Sr2CaPBi (P4/mmm)

The starting structure is a calculated one from the Alexandria database (agm001643062).

Method
We optimised the atoms and lattice with plane-wave HSE06 in VASP, keeping the symmetry. For comparison we relaxed it with r2SCAN (VASP), the machine-learned potential PET-OMAD-S and PBEsol (VASP).

Computing times, on virtual CPUs of a shared AMD EPYC server
Method | k-points | One run
HSE06 (VASP) | 3×3×3 | 6.3 min on 2 CPUs
PBEsol (VASP) | 5×5×5 | 59 s on 1 CPU
r2SCAN (VASP) | 5×5×5 | 2.2 min on 1 CPU
r2SCAN+D4 (VASP) | 5×5×5 | 3 min on 2 CPUs
HSEsol (VASP) | 3×3×3 | 2.2 min on 4 CPUs
PET-OMAD-S | n/a | under 1 s on 1 CPU
One run is the wall time to compute the 5-atom cell from scratch, at fixed geometry with those k-points, plus any analysis of its bands, orbitals and charges, which differs between methods. Semilocal runs correct the energies, forces and stresses of HSE06 (VASP) for a coarse k-mesh, and a single run's time leaves them out.

A machine-learned potential finds that this structure, once disturbed, distorts and gains at least 98 meV per atom. Spin-orbit coupling is left out of the properties listed below, though the crystal holds Bi. The formation energy's elemental references include orthorhombic P. The HSE06 k-mesh is coarse, which can put its gap about 0.05 eV off.

Structure
The crystal is tetragonal (P4/mmm). Its primitive cell in extended XYZ format, in Å:
5
Lattice="5.7523 0 0 0 5.7523 0 0 0 5.4266" pbc="T T T"
P 0 0 2.713
Ca 0 0 0
Sr 0 2.876 2.713
Sr 2.876 0 2.713
Bi 2.876 2.876 0

Stability
At 0 K, PBEsol finds it unstable, with imaginary vibration at the zone centre (down to 33i cm⁻¹).

Properties
Property | Method and value
Band gap (eV) | HSE06 gives 0.30, r2SCAN gives 0.30, PBEsol gives 0.00
Formation energy (eV/atom) | HSE06 gives −1.039, r2SCAN gives −1.115, PET-OMAD-S gives −0.952, PBEsol gives −0.941
Volume per atom (Å³) | HSE06 gives 35.91, r2SCAN gives 36.03, PET-OMAD-S gives 34.86, PBEsol gives 34.89
Bulk modulus (GPa) | PET-OMAD-S gives 35, PBEsol gives 35
Harmonic-mean electron mass (m_e) | r2SCAN gives 0.048
Harmonic-mean hole mass (m_e) | r2SCAN gives 0.13
Shear modulus (GPa) | PET-OMAD-S gives 24, PBEsol gives 25
Debye temperature from elasticity (K) | PET-OMAD-S gives 237, PBEsol gives 241

In HSE06 the valence edge is mainly Bi p.